Computed properties of HfTi3Nb2N6 (P3m1)

HfTi3Nb2N6 was derived from HfZr3Nb2N6 (P3m1; itself made from NbN by substitution) by replacing Zr by Ti.

PBEsol: plane-wave DFT, gave the structure
MACE-MPA-0: machine-learned potential, relaxed for itself

Computing times, on virtual CPUs of a shared Intel Xeon (Granite Rapids) server
Method | k-points | One run
PBEsol | 12×12×2 | 86 s on 1 CPU
r2SCAN+SOC | 12×12×2 | 7.9 min on 2 CPUs
MACE-MPA-0 | n/a | under 1 s on 1 CPU
One run is the wall time to compute the 12-atom cell from scratch, at fixed geometry with those k-points, plus any analysis of its bands, orbitals and charges, which differs between methods.

A machine-learned potential finds that this structure, once disturbed, distorts and gains at least 13 meV per atom. The density of states is a broadened average over interpolated bands, and can be 20% or more from the value at the Fermi level itself.

Formation energy (eV/atom): PBEsol gives −1.650, MACE-MPA-0 gives −1.512
Volume per atom (Å³): PBEsol gives 10.07, MACE-MPA-0 gives 10.38
Bulk modulus (GPa): MACE-MPA-0 gives 277
Density of states within 0.4 eV of E_F (states/eV per atom): PBEsol gives 0.42

It has no band gap in PBEsol, and the states at the Fermi level are mainly Ti d and Nb d.

At 0 K, MACE-MPA-0 finds it unstable, with imaginary vibration in a supercell of 48 atoms (down to 65i cm⁻¹).

The crystal is trigonal (P3m1). Its primitive cell in POSCAR format:
HfTi3Nb2N6
1.0
-1.522 2.6361 0
-1.522 -2.6361 0
0 0 15.0576
N Ti Nb Hf
6 3 2 1
Direct
0 0 0.9882
0.6667 0.3333 0.8281
0.3333 0.6667 0.6694
0 0 0.5124
0.6667 0.3333 0.3392
0.3333 0.6667 0.1634
0.3333 0.6667 0.9061
0 0 0.7504
0.6667 0.3333 0.5891
0.3333 0.6667 0.4269
0 0 0.2504
0.6667 0.3333 0.0765